Monoclinic ScInSi2O7 from first principles

The starting structure is that of Sc2Si2O7 (C2/m), with half of the Sc replaced by In in one ordered arrangement.

We optimised the atoms and lattice with plane-wave PBEsol in GPAW, keeping the symmetry. We then ran the hybrid HSE06 (VASP) and mBJ (VASP) on the result. For comparison we relaxed it with the machine-learned potential SevenNet-0.

Computing times, on virtual CPUs of a shared server
Method | k-points | One run
PBEsol (GPAW) | 5×5×6 | 2.6 min on 4 CPUs
mBJ (VASP) | 5×5×6 | not given
HSE06 (VASP) | 3×3×3 | not given
SevenNet-0 | n/a | under 1 s on 1 CPU
One run is the wall time to compute the 11-atom cell from scratch, at fixed geometry with those k-points, plus any analysis of its bands, orbitals and charges, which differs between methods.

The crystal is monoclinic (C2). Its primitive cell in fractional coordinates:
a, b, c = 5.405, 5.405, 4.727 Å; α, β, γ = 97.67°, 97.67°, 105.11°
O 0.9305 0.6103 0.7837
O 0.3897 0.0695 0.2163
O 0.0861 0.3995 0.2117
O 0.6005 0.9139 0.7883
O 0.9913 0.0087 0.5
O 0.6022 0.6059 0.28
O 0.3941 0.3978 0.72
Si 0.2248 0.2245 0.4083
Si 0.7755 0.7752 0.5917
Sc 0.311 0.689 0
In 0.6942 0.3058 0

Sc has 6 O at 2.08 to 2.16 Å; In has 6 O at 2.12 to 2.26 Å; Si has 4 O at 1.63 to 1.65 Å.

At 0 K, SevenNet-0 finds no imaginary vibration at the zone centre.

Property | Method and value
Band gap (eV) | PBEsol gives 3.61, HSE06 gives 5.48, mBJ gives 5.80
Formation energy (eV/atom) | PBEsol gives −2.738, SevenNet-0 gives −2.743
Volume per atom (Å³) | PBEsol gives 11.82, SevenNet-0 gives 12.15
Bulk modulus (GPa) | SevenNet-0 gives 150
Harmonic-mean electron mass (m_e) | PBEsol gives 0.516, mBJ gives 0.814
Harmonic-mean hole mass (m_e) | PBEsol gives 2.22, mBJ gives 2.75

In PBEsol the gap is direct; the valence edge is mainly O p.